Relaxed structures: BaHf4S8

One point defect at a time was put into BaHf4S8: S vacancy (site 1 of 2); Hf vacancy (site 2 of 2); Ar interstitial. The perfect cell has 26 atoms. Its lattice was held, and the atoms relaxed.

BaHf4S8 (R-3m), relaxed in rev-vdW-DF2 (CP2K):
{"group": "R-3m", "cell": {"a": 7.176, "c": 22.93}, "sites": [["Ba", "3a", 0, 0, 0], ["Hf", "3b", 0, 0, 0.5], ["Hf", "9d", 0, 0.5, 0.5], ["S", "6c", 0, 0, 0.2314], ["S", "18h", 0.0043, 0.5022, 0.2323]]}

A neutral S vacancy (site 1 of 2) in BaHf4S8 (R-3m), 26-atom cell, relaxed in r2SCAN (our DFT code):
{"group": "R3m", "cell": {"a": 7.233, "c": 45.648}, "sites": [["Ba", "3a", 0, 0, 0.4999], ["Ba", "3a", 0, 0, 0.9996], ["Hf", "3a", 0, 0, 0.2499], ["Hf", "3a", 0, 0, 0.7499], ["Hf", "9b", 0.0001, 0.5, 0.75], ["Hf", "9b", 0.1689, 0.3378, 0.5838], ["S", "3a", 0, 0, 0.1153], ["S", "3a", 0, 0, 0.3847], ["S", "3a", 0, 0, 0.6151], ["S", "9b", 0.0017, 0.5009, 0.8841], ["S", "9b", 0.0024, 0.5012, 0.384], ["S", "9b", 0.1681, 0.3363, 0.4493], ["S", "9b", 0.1694, 0.3388, 0.9494]]}

A neutral S vacancy (site 1 of 2) in BaHf4S8 (R-3m), 26-atom cell, relaxed in PBEsol (our DFT code):
{"group": "R3m", "cell": {"a": 7.125, "c": 45.166}, "sites": [["Ba", "3a", 0, 0, 0.4999], ["Ba", "3a", 0, 0, 0.9996], ["Hf", "3a", 0, 0, 0.25], ["Hf", "3a", 0, 0, 0.7499], ["Hf", "9b", 0.0001, 0.5, 0.7499], ["Hf", "9b", 0.1673, 0.3346, 0.5838], ["S", "3a", 0, 0, 0.1159], ["S", "3a", 0, 0, 0.384], ["S", "3a", 0, 0, 0.6157], ["S", "9b", 0.0021, 0.5011, 0.8834], ["S", "9b", 0.0032, 0.5016, 0.3834], ["S", "9b", 0.1685, 0.337, 0.4498], ["S", "9b", 0.1693, 0.3386, 0.9499]]}

A neutral Hf vacancy (site 2 of 2) in BaHf4S8 (R-3m), 26-atom cell, relaxed in r2SCAN (our DFT code):
{"group": "C2/m", "cell": {"a": 12.528, "b": 7.233, "c": 15.779, "beta": 105.35}, "sites": [["Ba", "4i", 0.2292, 0, 0.2327], ["Hf", "2b", 0, 0.5, 0], ["Hf", "2c", 0, 0, 0.5], ["Hf", "2d", 0, 0.5, 0.5], ["Hf", "4e", 0.25, 0.25, 0], ["Hf", "4f", 0.25, 0.25, 0.5], ["S", "4i", 0.1322, 0.5, 0.901], ["S", "4i", 0.1331, 0, 0.4035], ["S", "4i", 0.135, 0.5, 0.4045], ["S", "4i", 0.1444, 0, 0.9039], ["S", "8j", 0.1155, 0.2494, 0.597], ["S", "8j", 0.1159, 0.2593, 0.0937]]}

A neutral Hf vacancy (site 2 of 2) in BaHf4S8 (R-3m), 26-atom cell, relaxed in PBEsol (our DFT code):
{"group": "C2/m", "cell": {"a": 12.341, "b": 7.125, "c": 15.607, "beta": 105.28}, "sites": [["Ba", "4i", 0.2337, 0, 0.2361], ["Hf", "2b", 0, 0.5, 0], ["Hf", "2c", 0, 0, 0.5], ["Hf", "2d", 0, 0.5, 0.5], ["Hf", "4e", 0.25, 0.25, 0], ["Hf", "4f", 0.25, 0.25, 0.5], ["S", "4i", 0.1311, 0.5, 0.8996], ["S", "4i", 0.1321, 0, 0.4013], ["S", "4i", 0.1343, 0.5, 0.4026], ["S", "4i", 0.1427, 0, 0.9027], ["S", "8j", 0.1157, 0.2569, 0.095], ["S", "8j", 0.116, 0.2489, 0.5991]]}

A neutral Hf vacancy (site 2 of 2) in BaHf4S8 (R-3m), 26-atom cell, relaxed in rev-vdW-DF2 (CP2K):
{"group": "C2/m", "cell": {"a": 12.429, "b": 7.176, "c": 15.838, "beta": 105.16}, "sites": [["Ba", "4i", 0.2324, 0, 0.2366], ["Hf", "2b", 0, 0.5, 0], ["Hf", "2c", 0, 0, 0.5], ["Hf", "2d", 0, 0.5, 0.5], ["Hf", "4e", 0.25, 0.25, 0], ["Hf", "4f", 0.25, 0.25, 0.5], ["S", "4i", 0.1312, 0.5, 0.9008], ["S", "4i", 0.1322, 0, 0.4027], ["S", "4i", 0.1345, 0.5, 0.4033], ["S", "4i", 0.1433, 0, 0.9033], ["S", "8j", 0.1144, 0.2567, 0.0933], ["S", "8j", 0.1155, 0.2486, 0.5979]]}

A neutral Ar interstitial in BaHf4S8 (R-3m), 26-atom cell, relaxed in r2SCAN (our DFT code):
{"group": "C2/m", "cell": {"a": 12.528, "b": 7.233, "c": 15.779, "beta": 105.35}, "sites": [["Ar", "2c", 0, 0, 0.5], ["Ba", "2a", 0, 0, 0], ["Ba", "2d", 0, 0.5, 0.5], ["Hf", "4i", 0.2475, 0, 0.2403], ["Hf", "4i", 0.2487, 0.5, 0.2459], ["Hf", "8j", 0.0019, 0.2507, 0.7563], ["S", "4i", 0.1146, 0, 0.3372], ["S", "4i", 0.115, 0.5, 0.3433], ["S", "4i", 0.1163, 0.5, 0.8537], ["S", "4i", 0.1198, 0, 0.8527], ["S", "8j", 0.1331, 0.2559, 0.146], ["S", "8j", 0.1375, 0.2539, 0.6596]]}

A neutral Ar interstitial in BaHf4S8 (R-3m), 26-atom cell, relaxed in PBEsol (our DFT code):
{"group": "C2/m", "cell": {"a": 12.341, "b": 7.125, "c": 15.607, "beta": 105.28}, "sites": [["Ar", "2c", 0, 0, 0.5], ["Ba", "2a", 0, 0, 0], ["Ba", "2d", 0, 0.5, 0.5], ["Hf", "4i", 0.2474, 0, 0.2402], ["Hf", "4i", 0.2489, 0.5, 0.2462], ["Hf", "8j", 0.0019, 0.2506, 0.7562], ["S", "4i", 0.1154, 0, 0.3392], ["S", "4i", 0.1158, 0.5, 0.3452], ["S", "4i", 0.1168, 0.5, 0.8556], ["S", "4i", 0.121, 0, 0.8544], ["S", "8j", 0.1327, 0.2569, 0.1443], ["S", "8j", 0.137, 0.2538, 0.6576]]}
